NaNbO2 (P-6m2)

NaNbO2 was derived from NaNbO2 (P63/mmc) by rearranging the Na and Nb atoms into a pattern of space group P-6m2.

Method
Structure relaxed by PBE in the program VASP. Relaxed separately: the machine-learned potential SevenNet-0.

Computing times, on virtual CPUs of a shared server
Method | k-points | One run
PBE (VASP) | 12×12×1 | 3.9 min on 2 CPUs
SevenNet-0 | n/a | under 1 s on 1 CPU
One run is the wall time to compute the 16-atom cell from scratch, at fixed geometry with those k-points, plus any analysis of its bands, orbitals and charges, which differs between methods.

A machine-learned potential finds that this structure, once disturbed, distorts and gains at least 64 meV per atom. The density of states is a broadened average over interpolated bands, and can be 20% or more from the value at the Fermi level itself.

Properties
Property | PBE | SevenNet-0
Formation energy (eV/atom) | −1.662 | −1.677
Volume per atom (Å³) | 11.66 | 12.56
Density of states within 0.4 eV of E_F (states/eV per atom) | 0.55 | n/a

It has no band gap in PBE, and the states at the Fermi level are mainly O p and Nb d.

Stability
At 0 K, SevenNet-0 finds it unstable, with imaginary vibration at the zone centre (down to 41i cm⁻¹). In PBE another ordering, of space group P63/mmc, lies 594 meV/atom lower.

Structure
{"space_group": "P-6m2 (No. 187)", "abc_angstrom": [2.953, 2.953, 24.702], "angles": [90, 90, 120], "sites": [["O", "2h", 0.3333, 0.6667, 0.0511], ["O", "2h", 0.3333, 0.6667, 0.4439], ["O", "2i", 0.6667, 0.3333, 0.3186], ["O", "2i", 0.6667, 0.3333, 0.1841], ["Na", "2g", 0, 0, 0.1254], ["Nb", "2g", 0, 0, 0.3716], ["Na", "2h", 0.3333, 0.6667, 0.2429], ["Nb", "1e", 0.6667, 0.3333, 0], ["Nb", "1f", 0.6667, 0.3333, 0.5]]}